Tetragonal Rh2PtGa from first principles

Rh2PtGa was derived from Rh2PtSn (P4/mmm) by replacing Sn by Ga.

Method
Structure relaxed by r2SCAN in a DFT program. Relaxed separately: the hybrid HSE06.

Computing times, on virtual CPUs of a shared AMD EPYC server
Method | k-points | One run
r2SCAN | 10×10×10 | 33 s on 1 CPU
r2SCAN+SOC | 10×10×10 | 74 s on 1 CPU
HSE06 | 8×8×8 | 29 s on 4 CPUs
One run is the wall time to compute the 4-atom cell from scratch, at fixed geometry with those k-points, plus any analysis of its bands, orbitals and charges, which differs between methods.

The plasma energy is the unscreened one, from the bands' slopes on the Fermi surface, which was sampled on a fine grid of its own, and not on the k-mesh. It is not the plasmon's energy, which is shifted by transitions between bands. Among metals that have been measured, Drude fits to optical data mostly come within 10% of such values for simple and noble metals. They are up to about 40% lower for transition metals and their compounds, and lower still for strongly correlated ones. The mean over directions is a root mean square. Spin-orbit coupling can matter with Pt: in tests on metals with 5d elements, it lowered the plasma energy by 5% typically and 17% at most. The product ρλ of resistivity and mean free path follows from the Fermi surface alone, which was sampled on a fine grid of its own, and not on the k-mesh. It assumes one mean free path λ for all electrons, and gives neither ρ nor λ by itself. The smaller it is, the less resistivity a thin film's or wire's surfaces add. As a guide to real films it is rough: among metals that have been measured, fits to resistivity against thickness match it for some, and are larger for most, at times tenfold. The mean over directions is a harmonic one. Spin-orbit coupling can matter with Pt: in tests on W and Pt, it raised ρλ by 10 to 25%. HSE06 tends to make a metal's bands too wide and its moments too large, so a GGA is often nearer to measurement.

Structure
The crystal is tetragonal (P4/mmm). Its primitive cell in JSON:
{"lattice_angstrom": [[3.8988, 0.0, 0.0], [0.0, 3.8988, 0.0], [0.0, 0.0, 3.7295]], "species": ["Rh", "Rh", "Ga", "Pt"], "fractional": [[0.0, 0.5, 0.5], [0.5, 0.0, 0.5], [0.5, 0.5, 0.0], [0.0, 0.0, 0.0]]}

Properties
Property | Method and value
Formation energy (eV/atom) | r2SCAN gives −0.362, HSE06 gives −0.494
Volume per atom (Å³) | r2SCAN gives 14.17, HSE06 gives 14.04
Drude plasma energy (mean over directions), in eV | r2SCAN gives 5.72
Resistivity times mean free path, ρλ (mean over directions), in 10⁻¹⁶ Ω m² | r2SCAN gives 8.06

It has no band gap in r2SCAN, and the states at the Fermi level are mainly Rh d. It has none in HSE06 either.

Stability
At 0 K, r2SCAN finds no imaginary vibration at the zone centre, though PBEsol in a DFT program finds an imaginary vibration in a supercell of 576 atoms, which may only come from too few k-points.